Magnetic moments of NdV16Ga12 (R3m)

The starting structure is that of Mg16SmAl12 (R3m), with Sm replaced by Nd, Mg replaced by V, and Al replaced by Ga.

Method
VASP relaxed the atoms and the lattice in PBE, with PBE PAW potentials (V_pv, Ga_d, Nd_3), a 520 eV cutoff, Gaussian smearing of 0.1 eV and 4×4×4 k-points along the computed cell's own vectors. The spins are collinear and spin–orbit coupling is left out, so no moment has an orbital part. An atom's moment is the part within a sphere round it, so the atoms' moments needn't add up to the cell's. In a test, such moments on V to Ni lay typically 0.2 to 0.4 μB from measured ordered moments. In a test, a search of spin orders like the one below ended with antiparallel spins for three in four known antiferromagnets, and with parallel ones for seven in eight ferromagnets.

Computing times, on virtual CPUs of a shared Intel Xeon server
Method | k-points | Work | Runs | Total CPU time
PBE (VASP) | 4×4×4 | 1 cell of 29 atoms, relaxed | 5 | 12 h
A total includes any relaxation, mostly from another method's geometry, and further runs for band edges, spin states, other properties or references, whose cells and meshes can differ.

The 4f electrons of Nd are frozen in the core, as in Nd³⁺, so no computed moment includes theirs. By Hund's rules the free ion has 3.27 μB, from spin and orbit together, and a crystal's field can lower that. The PBE formation energy is against the pure elements, each relaxed by the same method, and has no fitted corrections. In a test on known compounds, such values lay typically 0.05 eV per atom from measured enthalpies, and over 0.18 in one case of ten. It doesn't show whether the crystal is stable against other compounds.

Results
Net spin moment of the 29-atom cell, without the 4f electrons of Nd: PBE gives 5.60 μB
Formation energy: PBE gives −0.045 eV/atom
Volume: PBE gives 14.93 Å³ per atom

In PBE the state given has antiparallel spins that don't cancel, and no gap or one of under 0.1 eV. Its spins started with sizes of 2.5 μB on V. The crystal was first relaxed from a start with parallel spins, and two other patterns of signs were then tried at that geometry. The first state is the one given. The nearest other had antiparallel spins that don't cancel, with a net moment of 0.40 μB for this cell, and lay 3 meV per atom of V above it. So small a difference leaves the true order open. The relaxation kept the symmetry of the atoms and their starting spins. Any distortions of under 0.02 Å were then averaged out.

Structure
The crystal is trigonal (R3m). Its 29-atom cell in fractional coordinates:
a, b, c = 8.288, 8.288, 8.288 Å; α, β, γ = 109.79°, 109.79°, 109.79°
V 0.356 0.0002 0.0002
V 0.0195 0.0195 0.0195
V 0.7373 0.3981 0.3981
V 0.2566 0.6762 0.6762
V 0.0117 0.321 0.5842
V 0.5842 0.0117 0.321
V 0.3981 0.3981 0.7373
V 0.0002 0.0002 0.356
V 0.321 0.5842 0.0117
V 0.6762 0.2566 0.6762
V 0.6762 0.6762 0.2566
V 0.321 0.0117 0.5842
V 0.0002 0.356 0.0002
V 0.3981 0.7373 0.3981
V 0.5842 0.321 0.0117
V 0.0117 0.5842 0.321
Ga 0.1907 0.3803 0.3803
Ga 0.82 0.1868 0.1868
Ga 0.0088 0.6095 0.8098
Ga 0.3803 0.1907 0.3803
Ga 0.6095 0.8098 0.0088
Ga 0.1868 0.82 0.1868
Ga 0.8098 0.6095 0.0088
Ga 0.8098 0.0088 0.6095
Ga 0.1868 0.1868 0.82
Ga 0.6095 0.0088 0.8098
Ga 0.3803 0.3803 0.1907
Ga 0.0088 0.8098 0.6095
Nd 0.647 0.647 0.647

Spin moments in μB, without the 4f electrons of Nd, in the same order of atoms:
PBE: −0.32 1.67 0.95 0.05 0.15 0.15 0.95 −0.32 0.15 0.05 0.05 0.15 −0.32 0.95 0.15 0.15 −0.01 −0.01 −0.01 −0.01 −0.01 −0.01 −0.01 −0.01 −0.01 −0.01 −0.01 −0.01 0.26